Computed properties of AgBiSF2 (Cmcm)

The starting structure is a calculated one from the Open Quantum Materials Database.

How was it computed?
Our DFT code relaxed the cell in HSE06, with our DFT code's soft PAW datasets, plane waves to 420 eV, Gaussian smearing of 0.02 eV. That geometry also served for r2SCAN+SOC (our DFT code). A copy was also relaxed with r2SCAN (our DFT code).

Computing times, on virtual CPUs of a shared AMD EPYC server
Method | k-points | One run
HSE06 (our DFT code) | 7×7×4 | 44 s on 6 CPUs
HSE06 (VASP) | 4×4×2 | not given
r2SCAN (our DFT code) | 7×7×4 | 91 s on 1 CPU
r2SCAN+SOC (our DFT code) | 7×7×4 | 80 s on 2 CPUs
HISS+SOC (our DFT code) | 4×4×2 | 2.9 min on 4 CPUs
One run is the wall time to compute the 10-atom cell from scratch, at fixed geometry with those k-points, plus any analysis of its bands, orbitals and charges, which differs between methods. Semilocal runs correct the energies, forces and stresses of HSE06 (VASP) and HISS+SOC (our DFT code) for a coarse k-mesh, and a single run's time leaves them out.

The formation energy's elemental references include the S8 molecule.

What does the calculation predict?
Property | HSE06 | r2SCAN | r2SCAN+SOC
Band gap (eV) | 3.26 | 2.47 | 2.21
Formation energy (eV/atom) | −1.378 | −1.459 | n/a
Volume per atom (Å³) | 20.29 | 19.71 | n/a
Harmonic-mean electron mass (m_e) | n/a | n/a | 0.819
Harmonic-mean hole mass (m_e) | n/a | 1.54 | 1.58

In HSE06 the gap is indirect; the valence edge is mainly Ag d, S p and Ag s. PBEsol in our DFT code disagrees on the harmonic-mean electron mass, giving 0.478 m_e. Local-orbital PBEsol in the program GPAW disagrees on the harmonic-mean electron mass, giving 0.548 m_e.

What is known of its stability?
At 0 K, PBEsol in our DFT code finds almost no stiffness against one strain.

Where are the atoms?
{"space_group": "Cmcm (No. 63)", "abc_angstrom": [3.855, 14.551, 7.235], "angles": [90, 90, 90], "sites": [["F", "8f", 0, 0.6947, 0.0621], ["S", "4c", 0, 0.1037, 0.75], ["Ag", "4a", 0, 0, 0], ["Bi", "4c", 0, 0.2663, 0.25]]}

Bi has 6 F at 2.33 to 2.58 and 2 S at 2.70 Å.